Crystal record: HfZrNb2W2 (Pmma)

HfZrNb2W2 was modelled from HfZrV2W2 (Pmma; itself made from HfW2 by substitution) by replacing V by Nb.

LDA: plane-wave DFT (Quantum ESPRESSO), gave the structure
PET-OMAD-S: machine-learned potential, relaxed for itself

Computing times, on virtual CPUs of a shared server
Method | k-points | One run
LDA (Quantum ESPRESSO) | 6×6×5 | 3.6 min on 16 CPUs
r2SCAN (VASP) | 6×6×5 | not given
PET-OMAD-S | n/a | under 1 s on 1 CPU
One run is the wall time to compute the 12-atom cell from scratch, at fixed geometry with those k-points, plus any analysis of its bands, orbitals and charges, which differs between methods.

The density of states is a broadened average over interpolated bands, and can be 20% or more from the value at the Fermi level itself. The orbitals' densities at the program's own Fermi level add up to more than the LDA density of states. Two such values in three are over 10% too low, and some by half.

{"space_group": "Pmma (No. 51)", "abc_angstrom": [5.408, 5.327, 7.6], "angles": [90, 90, 90], "sites": [["Nb", "2c", 0, 0, 0.5], ["Nb", "2b", 0, 0.5, 0], ["Zr", "2e", 0.25, 0, 0.1243], ["Hf", "2f", 0.25, 0.5, 0.377], ["W", "4k", 0.25, 0.2512, 0.7482]]}

At 0 K, PET-OMAD-S finds no imaginary vibration in a supercell of 48 atoms.

Formation energy (eV/atom): LDA gives −0.046, PET-OMAD-S gives −0.035
Volume per atom (Å³): LDA gives 18.24, PET-OMAD-S gives 18.71
Bulk modulus (GPa): PET-OMAD-S gives 171
Density of states within 0.4 eV of E_F (states/eV per atom): LDA gives 0.87

It has no band gap in LDA.